Crystal record: Y3Zn2Al3 (Cmcm)

The starting structure is a calculated one from the Alexandria database (agm005580046).

Structure relaxed by r2SCAN in our DFT code. Also run on that structure: the hybrid HSE06 (our DFT code). Relaxed separately: PBEsol (our DFT code).

Computing times, on virtual CPUs of a shared AMD EPYC server
Method | k-points | One run
r2SCAN (our DFT code) | 8×8×2 | 2.2 min on 1 CPU
r2SCAN (VASP) | 8×8×2 | not given
PBEsol (our DFT code) | 8×8×2 | 88 s on 1 CPU
r2SCAN+D3(BJ)-ATM (our DFT code) | 8×8×2 | 87 s on 1 CPU
HSE06 (our DFT code) | 8×8×2 | 94 s on 8 CPUs
HSEsol (our DFT code) | 8×8×2 | 1.7 min on 8 CPUs
One run is the wall time to compute the 16-atom cell from scratch, at fixed geometry with those k-points, plus any analysis of its bands, orbitals and charges, which differs between methods.

HSE06 tends to make a metal's bands too wide and its moments too large, so a GGA is often nearer to measurement. The density of states is a broadened average over interpolated bands, and can be 20% or more from the value at the Fermi level itself.

The crystal is orthorhombic (Cmcm). Its primitive cell in fractional coordinates:
a, b, c = 5.736, 5.736, 14.721 Å; α, β, γ = 90°, 90°, 134.65°
Al 0.1589 0.8411 0.25
Al 0.8411 0.1589 0.75
Al 0.8844 0.1156 0.0389
Al 0.1156 0.8844 0.9611
Al 0.1156 0.8844 0.5389
Al 0.8844 0.1156 0.4611
Zn 0.7054 0.2947 0.6007
Zn 0.2947 0.7054 0.3993
Zn 0.2947 0.7054 0.1007
Zn 0.7054 0.2947 0.8993
Y 0.8648 0.1352 0.25
Y 0.1352 0.8648 0.75
Y 0.5908 0.4092 0.1095
Y 0.4092 0.5908 0.8905
Y 0.4092 0.5908 0.6095
Y 0.5908 0.4092 0.3905

Property | Method and value
Formation energy (eV/atom) | r2SCAN gives −0.512, PBEsol gives −0.462
Volume per atom (Å³) | r2SCAN gives 21.54, PBEsol gives 20.95
Bulk modulus (GPa) | PBEsol gives 75
Density of states within 0.4 eV of E_F (states/eV per atom) | r2SCAN gives 0.63, HSE06 gives 0.54, PBEsol gives 0.70
Shear modulus (GPa) | PBEsol gives 50
Debye temperature from elasticity (K) | PBEsol gives 388

It has no band gap in r2SCAN, and the states at the Fermi level are mainly Y d. It has none in HSE06 or HSEsol either.

At 0 K, PBEsol finds no imaginary vibration at the zone centre.